Relaxed structures: Ba6IrPtAu2

The amount of Hg in Ba6IrPtAu2 was varied, by putting it in place of one Au atom (site 2 of 2) in cells of 70, 40 and 20 atoms. In each cell the atoms and the lattice relaxed.

Ba6IrPtAu2 (R3), relaxed in r2SCAN+rVV10+SOC:
{"group": "R3", "cell": {"a": 7.904, "c": 21.892}, "sites": [["Au", "3a", 0, 0, 0.0689], ["Au", "3a", 0, 0, 0.5705], ["Ba", "9b", 0.0002, 0.3659, 0.9999], ["Ba", "9b", 0.0383, 0.693, 0.8359], ["Ir", "3a", 0, 0, 0.256], ["Pt", "3a", 0, 0, 0.7553]]}

Ba6IrPtAu2 (R3), relaxed in HSE06:
{"group": "R3", "cell": {"a": 8.031, "c": 22.198}, "sites": [["Au", "3a", 0, 0, 0.4305], ["Au", "3a", 0, 0, 0.9323], ["Ba", "9b", 0.0126, 0.6349, 0.4966], ["Ba", "9b", 0.039, 0.3351, 0.3333], ["Ir", "3a", 0, 0, 0.7444], ["Pt", "3a", 0, 0, 0.2447]]}

Hg substituting for Au (site 2 of 2) in Ba6IrPtAu2 (R3), 7.14% Hg, relaxed in r2SCAN:
{"group": "R3", "cell": {"a": 21.189, "c": 22.032}, "sites": [["Au", "3a", 0, 0, 0.9305], ["Au", "9b", 0.0479, 0.2407, 0.5993], ["Au", "9b", 0.0493, 0.2389, 0.0985], ["Au", "9b", 0.1432, 0.7159, 0.4295], ["Au", "9b", 0.1447, 0.7158, 0.9338], ["Ba", "9b", 0.0035, 0.6827, 0.1645], ["Ba", "9b", 0.0163, 0.3375, 0.9993], ["Ba", "9b", 0.0308, 0.8948, 0.1647], ["Ba", "9b", 0.0372, 0.5554, 0.9984], ["Ba", "9b", 0.0415, 0.581, 0.3339], ["Ba", "9b", 0.0524, 0.9197, 0.8287], ["Ba", "9b", 0.0619, 0.8911, 0.4974], ["Ba", "9b", 0.0638, 0.5776, 0.6673], ["Ba", "9b", 0.1258, 0.374, 0.4956], ["Ba", "9b", 0.1321, 0.0312, 0.3344], ["Ba", "9b", 0.137, 0.0579, 0.6634], ["Ba", "9b", 0.1514, 0.3998, 0.1629], ["Ba", "9b", 0.1523, 0.3756, 0.8308], ["Ba", "9b", 0.157, 0.0513, 0.0002], ["Hg", "3a", 0, 0, 0.446], ["Ir", "3a", 0, 0, 0.7413], ["Ir", "9b", 0.0479, 0.2402, 0.4084], ["Ir", "9b", 0.1445, 0.7153, 0.744], ["Pt", "3a", 0, 0, 0.246], ["Pt", "9b", 0.0493, 0.2373, 0.9102], ["Pt", "9b", 0.1401, 0.7138, 0.244]]}

Hg substituting for Au (site 2 of 2) in Ba6IrPtAu2 (R3), 7.14% Hg, relaxed in PBEsol:
{"group": "R3", "cell": {"a": 20.873, "c": 21.479}, "sites": [["Au", "3a", 0, 0, 0.0704], ["Au", "9b", 0.0492, 0.8111, 0.7341], ["Au", "9b", 0.0495, 0.81, 0.2386], ["Au", "9b", 0.1404, 0.4258, 0.0681], ["Au", "9b", 0.1437, 0.4279, 0.5692], ["Ba", "9b", 0.0039, 0.3491, 0.3342], ["Ba", "9b", 0.0148, 0.6698, 0.502], ["Ba", "9b", 0.0324, 0.1328, 0.6659], ["Ba", "9b", 0.0413, 0.4599, 0.8375], ["Ba", "9b", 0.0423, 0.4848, 0.5023], ["Ba", "9b", 0.0511, 0.1561, 0.9999], ["Ba", "9b", 0.0572, 0.1371, 0.3369], ["Ba", "9b", 0.0653, 0.4843, 0.17], ["Ba", "9b", 0.1279, 0.7529, 0.9996], ["Ba", "9b", 0.1334, 0.0814, 0.171], ["Ba", "9b", 0.1362, 0.1045, 0.835], ["Ba", "9b", 0.1486, 0.7769, 0.3351], ["Ba", "9b", 0.1522, 0.7561, 0.6661], ["Ba", "9b", 0.1704, 0.109, 0.5022], ["Hg", "3a", 0, 0, 0.5548], ["Ir", "3a", 0, 0, 0.2575], ["Ir", "9b", 0.0485, 0.811, 0.9217], ["Ir", "9b", 0.1412, 0.4271, 0.2573], ["Pt", "3a", 0, 0, 0.7534], ["Pt", "9b", 0.0472, 0.8067, 0.4218], ["Pt", "9b", 0.1454, 0.4295, 0.7557]]}

Hg substituting for Au (site 2 of 2) in Ba6IrPtAu2 (R3), 7.14% Hg, relaxed in HSE06:
{"group": "R3", "cell": {"a": 21.359, "c": 22.046}, "sites": [["Au", "3a", 0, 0, 0.0691], ["Au", "9b", 0.0492, 0.8114, 0.7318], ["Au", "9b", 0.0493, 0.8097, 0.2366], ["Au", "9b", 0.1405, 0.4259, 0.0667], ["Au", "9b", 0.1438, 0.4279, 0.5676], ["Ba", "9b", 0.005, 0.3512, 0.3343], ["Ba", "9b", 0.0176, 0.6711, 0.5026], ["Ba", "9b", 0.0295, 0.1312, 0.6655], ["Ba", "9b", 0.0404, 0.4577, 0.8383], ["Ba", "9b", 0.0414, 0.4862, 0.5029], ["Ba", "9b", 0.0521, 0.1584, 0], ["Ba", "9b", 0.0584, 0.136, 0.3372], ["Ba", "9b", 0.068, 0.4855, 0.171], ["Ba", "9b", 0.1256, 0.7517, 0.9998], ["Ba", "9b", 0.1323, 0.0791, 0.1719], ["Ba", "9b", 0.1349, 0.1057, 0.8356], ["Ba", "9b", 0.1494, 0.7798, 0.3354], ["Ba", "9b", 0.1536, 0.7549, 0.6663], ["Ba", "9b", 0.1729, 0.1105, 0.5034], ["Hg", "3a", 0, 0, 0.5515], ["Ir", "3a", 0, 0, 0.2582], ["Ir", "9b", 0.0487, 0.8111, 0.9221], ["Ir", "9b", 0.1409, 0.4264, 0.2577], ["Pt", "3a", 0, 0, 0.7537], ["Pt", "9b", 0.0472, 0.8068, 0.4226], ["Pt", "9b", 0.1455, 0.4295, 0.7562]]}

Hg substituting for Au (site 2 of 2) in Ba6IrPtAu2 (R3), 12.5% Hg, relaxed in r2SCAN:
{"group": "R3", "cell": {"a": 16.064, "c": 21.972}, "sites": [["Au", "3a", 0, 0, 0.0682], ["Au", "9b", 0.1658, 0.8318, 0.9022], ["Au", "9b", 0.1682, 0.8312, 0.3989], ["Ba", "9b", 0.0005, 0.8168, 0.0002], ["Ba", "9b", 0.0011, 0.3137, 0.0005], ["Ba", "9b", 0.0075, 0.6905, 0.5036], ["Ba", "9b", 0.0077, 0.2002, 0.502], ["Ba", "9b", 0.0139, 0.1578, 0.1715], ["Ba", "9b", 0.0209, 0.8525, 0.6661], ["Ba", "9b", 0.1667, 0.1475, 0.3366], ["Ba", "9b", 0.1704, 0.0198, 0.8364], ["Hg", "3a", 0, 0, 0.5557], ["Ir", "3a", 0, 0, 0.2593], ["Ir", "9b", 0.1673, 0.3373, 0.5909], ["Pt", "3a", 0, 0, 0.754], ["Pt", "9b", 0.0041, 0.5022, 0.7568]]}

Hg substituting for Au (site 2 of 2) in Ba6IrPtAu2 (R3), 12.5% Hg, relaxed in PBEsol:
{"group": "R3", "cell": {"a": 15.834, "c": 21.406}, "sites": [["Au", "3a", 0, 0, 0.0686], ["Au", "9b", 0.166, 0.8321, 0.9029], ["Au", "9b", 0.1683, 0.8314, 0.3996], ["Ba", "9b", 0.0006, 0.8178, 0.0002], ["Ba", "9b", 0.0013, 0.3146, 0.0008], ["Ba", "9b", 0.007, 0.2001, 0.502], ["Ba", "9b", 0.0073, 0.6894, 0.5033], ["Ba", "9b", 0.0134, 0.1581, 0.1712], ["Ba", "9b", 0.02, 0.8517, 0.6663], ["Ba", "9b", 0.1669, 0.1483, 0.3368], ["Ba", "9b", 0.1701, 0.019, 0.836], ["Hg", "3a", 0, 0, 0.5559], ["Ir", "3a", 0, 0, 0.2586], ["Ir", "9b", 0.1671, 0.3366, 0.5903], ["Pt", "3a", 0, 0, 0.7534], ["Pt", "9b", 0.004, 0.5024, 0.7563]]}

Hg substituting for Au (site 2 of 2) in Ba6IrPtAu2 (R3), 12.5% Hg, relaxed in HSE06:
{"group": "R3", "cell": {"a": 16.201, "c": 21.973}, "sites": [["Au", "3a", 0, 0, 0.067], ["Au", "9b", 0.1663, 0.8321, 0.9013], ["Au", "9b", 0.1684, 0.8314, 0.3979], ["Ba", "9b", 0.0005, 0.3112, 0.001], ["Ba", "9b", 0.0075, 0.2026, 0.5028], ["Ba", "9b", 0.0079, 0.6924, 0.5041], ["Ba", "9b", 0.016, 0.1577, 0.1721], ["Ba", "9b", 0.0227, 0.8541, 0.6661], ["Ba", "9b", 0.1479, 0.6667, 0.667], ["Ba", "9b", 0.166, 0.1452, 0.3371], ["Ba", "9b", 0.1704, 0.0217, 0.837], ["Hg", "3a", 0, 0, 0.5534], ["Ir", "3a", 0, 0, 0.2588], ["Ir", "9b", 0.1672, 0.3371, 0.5904], ["Pt", "3a", 0, 0, 0.7537], ["Pt", "9b", 0.0041, 0.5024, 0.7568]]}

Hg substituting for Au (site 2 of 2) in Ba6IrPtAu2 (R3), 25% Hg, relaxed in r2SCAN:
20
Lattice="-8.088 0 0 4.044 7.0044 0 -4.044 2.3348 -14.5246" pbc="T T T"
Ir -8.088 4.67 -12.972
Hg -4.044 7.004 -12.034
Ba -6.559 2.853 -10.971
Ba -2.337 4.254 -10.971
Ba -7.279 6.902 -10.971
Pt -4.044 2.335 -9.188
Au -8.088 4.67 -8.623
Ba -9.581 2.027 -7.301
Ba -5.053 4.698 -7.301
Ba -1.542 7.284 -7.301
Ir -4.044 7.004 -5.587
Au -4.044 2.335 -5.169
Ba -7.028 2.239 -3.72
Ba -2.635 4.967 -3.72
Ba 1.575 6.802 -3.72
Pt 0 4.67 -1.968
Au -4.044 7.004 -1.468
Ba -1.488 2.617 -0.039
Ba 2.522 4.408 -0.039
Ba -1.034 6.985 -0.039

Hg substituting for Au (site 2 of 2) in Ba6IrPtAu2 (R3), 25% Hg, relaxed in PBEsol:
20
Lattice="-7.9774 0 0 3.9887 6.9086 0 -3.9887 2.3029 -14.1194" pbc="T T T"
Ir -7.977 4.606 -12.62
Hg -3.989 6.909 -11.647
Ba -6.459 2.827 -10.663
Ba -2.299 4.18 -10.663
Ba -7.196 6.81 -10.663
Pt -3.989 2.303 -8.913
Au -7.977 4.606 -8.376
Ba -9.436 1.999 -7.108
Ba -4.99 4.646 -7.108
Ba -1.528 7.172 -7.108
Ir -3.989 6.909 -5.395
Au -3.989 2.303 -5.073
Ba -6.906 2.217 -3.612
Ba -2.605 4.872 -3.612
Ba 1.533 6.729 -3.612
Pt 0 4.606 -1.912
Au -3.989 6.909 -1.453
Ba -1.445 2.573 -0.042
Ba 2.483 4.371 -0.042
Ba -1.038 6.873 -0.042

Hg substituting for Au (site 2 of 2) in Ba6IrPtAu2 (R3), 25% Hg, relaxed in r2SCAN+rVV10+SOC:
20
Lattice="-8.015 0 0 4.0075 6.9412 0 -4.0075 2.3137 -14.3471" pbc="T T T"
Ir -8.015 4.627 -12.833
Hg -4.008 6.941 -11.885
Ba -6.509 2.811 -10.832
Ba -2.326 4.231 -10.832
Ba -7.195 6.84 -10.832
Pt -4.008 2.314 -9.071
Au -8.015 4.627 -8.521
Ba -9.484 2.023 -7.215
Ba -5.025 4.657 -7.215
Ba -1.521 7.202 -7.215
Ir -4.008 6.941 -5.512
Au -4.008 2.314 -5.125
Ba -6.937 2.221 -3.666
Ba -2.623 4.897 -3.666
Ba 1.545 6.764 -3.666
Pt 0 4.627 -1.953
Au -4.008 6.941 -1.455
Ba -1.449 2.583 -0.033
Ba 2.495 4.395 -0.033
Ba -1.046 6.905 -0.033

Hg substituting for Au (site 2 of 2) in Ba6IrPtAu2 (R3), 25% Hg, relaxed in HSE06:
20
Lattice="-8.1589 0 0 4.0795 7.0658 0 -4.0795 2.3553 -14.5159" pbc="T T T"
Ir -8.159 4.711 -12.947
Hg -4.079 7.066 -11.958
Ba -6.594 2.915 -10.979
Ba -2.338 4.253 -10.979
Ba -7.387 6.964 -10.979
Pt -4.079 2.355 -9.183
Au -8.159 4.711 -8.594
Ba -9.673 2.011 -7.311
Ba -5.064 4.749 -7.311
Ba -1.581 7.372 -7.311
Ir -4.079 7.066 -5.579
Au -4.079 2.355 -5.157
Ba -7.122 2.256 -3.733
Ba -2.644 5.04 -3.733
Ba 1.607 6.836 -3.733
Pt 0 4.711 -1.967
Au -4.079 7.066 -1.436
Ba -1.525 2.67 -0.045
Ba 2.53 4.411 -0.045
Ba -1.005 7.051 -0.045
